Computed properties of Zr4Ti4CuAg3 (I4mm)

Zr4Ti4CuAg3 was modelled from ZrTiAg (P4/nmm) by replacing 25% of the Ag by Cu in an ordered pattern.

We optimised the atoms and lattice with plane-wave PBEsol, keeping the symmetry. For comparison we relaxed it with the machine-learned potential PET-OMat-S and r2SCAN.

Computing times, on virtual CPUs of a shared AMD EPYC server
Method | k-points | One run
PBEsol | 6×6×6 | 78 s on 1 CPU
r2SCAN | 6×6×6 | 68 s on 1 CPU
PET-OMat-S | n/a | under 1 s on 1 CPU
One run is the wall time to compute the 12-atom cell from scratch, at fixed geometry with those k-points, plus any analysis of its bands, orbitals and charges, which differs between methods.

The density of states is a broadened average over interpolated bands, and can be 20% or more from the value at the Fermi level itself.

Property | Method and value
Formation energy (eV/atom) | PBEsol gives −0.068, PET-OMat-S gives −0.055, r2SCAN gives −0.046
Volume per atom (Å³) | PBEsol gives 18.09, PET-OMat-S gives 18.93, r2SCAN gives 18.69
Bulk modulus (GPa) | PBEsol gives 119
Density of states within 0.4 eV of E_F (states/eV per atom) | PBEsol gives 0.92, r2SCAN gives 0.83
Shear modulus (GPa) | PBEsol gives 43
Debye temperature from elasticity (K) | PBEsol gives 310

It has no band gap in PBEsol, and the states at the Fermi level are mainly Ti d and Zr d. The force field EAM disagrees on the shear modulus, giving 27 GPa.

At 0 K, PBEsol finds no imaginary vibration at the zone centre, though r2SCAN finds a vibration that is very soft or unstable. Its PBEsol energy of mixing from ZrTiAg and ZrTiCu in the P4/nmm structure is +10 meV/atom.

The crystal is tetragonal, I4mm (No. 107), with a = 4.862 Å, c = 18.366 Å. Its sites are Ti 2a (0, 0, 0.2155), 2a (0, 0, 0.7179), 4b (0, 1/2, 0.2817); Zr 2a (0, 0, 0.8776), 2a (0, 0, 0.3747), 4b (0, 1/2, 0.1224); Cu 2a (0, 0, 0.0413); Ag 2a (0, 0, 0.5388), 4b (0, 1/2, 0.4631).